GdLaCo4Ni6 (Pmmm)

The starting structure is that of CeLaNi10 (Pmmm), with Ce replaced by Gd, and the Ni on one of its sites replaced by Co.

VASP relaxed the atoms and the lattice in PBE+U, with PBE PAW potentials (Co, Ni_pv, La, Gd), a 520 eV cutoff, Gaussian smearing of 0.1 eV, U = 6 eV on Gd f and 7×6×3 k-points along the computed cell's own vectors. The spins are collinear and spin–orbit coupling is left out, so no moment has an orbital part. An atom's moment is the part within a sphere round it, so the atoms' moments needn't add up to the cell's. In a test, such moments on V to Ni lay typically 0.2 to 0.4 μB from measured ordered moments. In a test, a search of spin orders like the one below ended with antiparallel spins for three in four known antiferromagnets, and with parallel ones for seven in eight ferromagnets.

Computing times, on virtual CPUs of a shared server
Method | k-points | Work | Runs | Total CPU time
PBE+U (VASP) | 7×6×3 | 1 cell of 12 atoms, relaxed | 5 | 44 h
A total includes any relaxation, mostly from another method's geometry, and further runs for band edges, spin states, other properties or references, whose cells and meshes can differ.

The PBE+U formation energy is against the pure elements, each relaxed by the same method, and has no fitted corrections. In a test on known compounds, such values lay typically 0.05 eV per atom from measured enthalpies, and over 0.18 in one case of ten. It doesn't show whether the crystal is stable against other compounds.

Net spin moment of the 12-atom cell: PBE+U gives 0.62 μB
Formation energy: PBE+U gives −0.191 eV/atom
Volume: PBE+U gives 14.12 Å³ per atom

In PBE+U the state given has antiparallel spins that don't cancel, and no gap or one of under 0.1 eV. Its spins started with sizes of 2.5 μB on Co, 1.5 μB on Ni and 7 μB on Gd. The crystal was first relaxed from a start with the spin of Gd opposed to those of the 3d metals, and two other patterns of signs were then tried at that geometry. The first state is the one given. The nearest other had antiparallel spins that cancel, and lay 11 meV per atom of Co, Gd or Ni above it. An order that wasn't tried may lie lower. The relaxation kept the symmetry of the atoms and their starting spins. Any distortions of under 0.02 Å were then averaged out.

The crystal is orthorhombic (Pmmm). Its 12-atom cell in JSON:
{"lattice_angstrom": [[3.9862, 0.0, 0.0], [0.0, 4.8163, 0.0], [0.0, 0.0, 8.8233]], "species": ["Co", "Co", "Co", "Co", "Ni", "Ni", "Ni", "Ni", "Ni", "Ni", "La", "Gd"], "fractional": [[0.5, 0.7462, 0.2446], [0.5, 0.2538, 0.7554], [0.5, 0.2538, 0.2446], [0.5, 0.7462, 0.7554], [0.0, 0.5, 0.3258], [0.0, 0.0, 0.8317], [0.0, 0.0, 0.1683], [0.0, 0.5, 0.6742], [0.5, 0.5, 0.5], [0.5, 0.0, 0.0], [0.0, 0.0, 0.5], [0.0, 0.5, 0.0]]}

Spin moments in μB, in the same order of atoms:
PBE+U: 1.53 1.53 1.53 1.53 0.43 0.46 0.46 0.43 0.40 0.44 −0.15 −6.99